Relaxed structures: LiCu3

In LiCu3, a fraction x of the Li atoms was replaced by Al. Every composition used one cell of 16 atoms with 4 of these sites, and the atoms and the lattice relaxed.

LiCu3 (Pm-3m), relaxed in r2SCAN (VASP):
{"group": "Pm-3m", "cell": {"a": 3.593}, "sites": [["Cu", "3c", 0, 0.5, 0.5], ["Li", "1a", 0, 0, 0]]}

Li3AlCu12 (Im-3m), relaxed in PBEsol (VASP):
{"group": "Im-3m", "cell": {"a": 7.187}, "sites": [["Al", "2a", 0, 0, 0], ["Cu", "24h", 0, 0.2505, 0.2505], ["Li", "6b", 0, 0, 0.5]]}

LiAlCu6 (P4/mmm), relaxed in r2SCAN (VASP):
{"group": "P4/mmm", "cell": {"a": 5.082, "c": 3.674}, "sites": [["Al", "1a", 0, 0, 0], ["Cu", "2f", 0, 0.5, 0], ["Cu", "4k", 0.2503, 0.2503, 0.5], ["Li", "1c", 0.5, 0.5, 0]]}

LiAlCu6 (P4/mmm), relaxed in PBEsol (VASP):
{"group": "P4/mmm", "cell": {"a": 5.075, "c": 3.651}, "sites": [["Al", "1a", 0, 0, 0], ["Cu", "2f", 0, 0.5, 0], ["Cu", "4k", 0.2507, 0.2507, 0.5], ["Li", "1c", 0.5, 0.5, 0]]}

LiAl3Cu12 (Im-3m), relaxed in PBEsol (VASP):
{"group": "Im-3m", "cell": {"a": 7.247}, "sites": [["Al", "6b", 0, 0, 0.5], ["Cu", "24h", 0, 0.2494, 0.2494], ["Li", "2a", 0, 0, 0]]}
